Tetragonal Ti4WRu from first principles

This crystal was built from Ta4WRu (P4/mmm) by replacing Ta by Ti.

Structure relaxed by r2SCAN in our DFT code. Relaxed separately: PBEsol (our DFT code).

Computing times, on virtual CPUs of a shared Intel Xeon server
Method | k-points | One run
r2SCAN (our DFT code) | 11×11×4 | 49 s on 1 CPU
PBEsol (our DFT code) | 11×11×4 | 36 s on 1 CPU
OFR2 (VASP) | 11×11×4 | not given
TPSS (VASP) | 11×11×4 | not given
HSE12s (our DFT code) | 9×9×3 | 2 min on 2 CPUs
HSE06 (our DFT code) | 9×9×3 | 81 s on 2 CPUs
One run is the wall time to compute the 6-atom cell from scratch, at fixed geometry with those k-points, plus any analysis of its bands, orbitals and charges, which differs between methods.

The plasma energy is the unscreened one, from the bands' slopes on the Fermi surface, which was sampled on a fine grid of its own, and not on the k-mesh. It is not the plasmon's energy, which is shifted by transitions between bands. Among metals that have been measured, Drude fits to optical data mostly come within 10% of such values for simple and noble metals. They are up to about 40% lower for transition metals and their compounds, and lower still for strongly correlated ones. The mean over directions is a root mean square, and can be far from the value in any one direction: here the values in the basal plane and along c differ by a factor of up to 1.6. Spin-orbit coupling can matter with W: in tests on metals with 5d elements, it lowered the plasma energy by 5% typically and 17% at most. The resistivity is only the part that phonons cause in a perfect, ordered crystal, by the Boltzmann equation with harmonic phonons and no thermal expansion. In tests, half of 74 compounds measured 1.1 to 2 times r2SCAN's value, or 1.2 to 2.1 times PBEsol's, in part from their defects. A quarter measured more, carbides often several times as much, and a few about a third less than was computed. Spin-orbit coupling is left out, and can matter with W: in tests with Ta, W, Re, Ir and Pt, leaving it out put the resistivity 4 to 36% low. With a mean free path under about 3 nm a real metal's resistivity begins to saturate. That is left out, and may be why PBEsol puts titanium's and vanadium's about 25% high. Vanadium's is 60% high in r2SCAN, which makes its coupling too strong. The mean over directions is the inverse of the mean conductivity, and is near a polycrystal's value.

Tetragonal, P4/mmm (No. 123), with a = 3.141 Å, c = 9.637 Å
Ru 1d (1/2, 1/2, 1/2)
Ti 2g (0, 0, 0.347), 2h (1/2, 1/2, 0.157)
W 1a (0, 0, 0)

At 0 K, r2SCAN finds no imaginary vibration in a supercell of 192 atoms.

Property | Method and value
Formation energy (eV/atom) | r2SCAN gives −0.228, PBEsol gives −0.223
Volume per atom (Å³) | r2SCAN gives 15.84, PBEsol gives 15.40
Resistivity from phonons at 300 K (mean over directions), in μΩ cm | PBEsol gives 58.2
Drude plasma energy (mean over directions), in eV | r2SCAN gives 4.62, PBEsol gives 4.71

It has no band gap in r2SCAN, and the states at the Fermi level are mainly Ti d. It has none in HSE12s or HSE06 either.